Computed properties of WVSiGe3 (Amm2)

WVSiGe3 was built from WMoSiGe3 (Amm2; itself made from MoGe2 by substitution) by replacing Mo by V.

How was it computed?
r2SCAN: meta-GGA DFT (our DFT code), gave the structure
PBEsol: plane-wave DFT (our DFT code), relaxed for itself

Computing times, on virtual CPUs of a shared AMD EPYC server
Method | k-points | One run
r2SCAN (our DFT code) | 9×10×10 | 1.7 min on 1 CPU
PBEsol (our DFT code) | 9×10×10 | 64 s on 1 CPU
MS-B86bl (VASP) | 9×10×10 | not given
LAK (VASP) | 9×10×10 | not given
HSE06 (our DFT code) | 7×8×8 | 1.7 min on 4 CPUs
PBEsol+DMFT (w2dynamics) | 8×10×10 | not given
One run is the wall time to compute the 6-atom cell from scratch, at fixed geometry with those k-points, plus any analysis of its bands, orbitals and charges, which differs between methods. DMFT's k-points and times are for primitive cells, which can have fewer atoms, and one run covers its bands and all the iterations of its loop.

The plasma energy is the unscreened one, from the bands' slopes on the Fermi surface, which was sampled on a fine grid of its own, and not on the k-mesh. It is not the plasmon's energy, which is shifted by transitions between bands. Among metals that have been measured, Drude fits to optical data mostly come within 10% of such values for simple and noble metals. They are up to about 40% lower for transition metals and their compounds, and lower still for strongly correlated ones. The mean over directions is a root mean square. Spin-orbit coupling can matter with W: in tests on metals with 5d elements, it lowered the plasma energy by 5% typically and 17% at most. The resistivity is only the part that phonons cause in a perfect, ordered crystal, by the Boltzmann equation with harmonic phonons and no thermal expansion. In tests, half of 74 compounds measured 1.1 to 2 times r2SCAN's value, or 1.2 to 2.1 times PBEsol's, in part from their defects. A quarter measured more, carbides often several times as much, and a few about a third less than was computed. Spin-orbit coupling is left out, and can matter with W: in tests with Ta, W, Re, Ir and Pt, leaving it out put the resistivity 4 to 36% low. The mean over directions is the inverse of the mean conductivity, and is near a polycrystal's value.

Where are the atoms?
The crystal is orthorhombic, Amm2 (No. 38), with a = 4.609 Å, b = 4.625 Å, c = 8.083 Å. Its sites are Si 2a (0, 0, 0.339); Ge 2a (0, 0, 0.664), 2b (1/2, 0, 0.838), 2b (1/2, 0, 0.163); V 2a (0, 0, 0.000); W 2b (1/2, 0, 0.497).

What is known of its stability?
At 0 K, r2SCAN finds no imaginary vibration in a supercell of 162 atoms.

What does the calculation predict?
Formation energy (eV/atom): r2SCAN gives −0.057, PBEsol gives −0.208
Volume per atom (Å³): r2SCAN gives 14.36, PBEsol gives 14.21
Resistivity from phonons at 300 K (mean over directions), in μΩ cm: r2SCAN gives 17.8, PBEsol gives 16.4
Drude plasma energy (mean over directions), in eV: r2SCAN gives 3.80, PBEsol gives 3.75

It has no band gap in r2SCAN, and the states at the Fermi level are mainly V d and W d. It has none in HSE06 either. Dynamical mean-field theory (PBEsol+DMFT in w2dynamics; U = 4.9 eV and J = 0.64 eV on V d) describes the paramagnet at 600 K. Such results depend on U and J. The paramagnet is a Fermi liquid. It has a mass enhancement of 1.2 and no large unscreened d moment.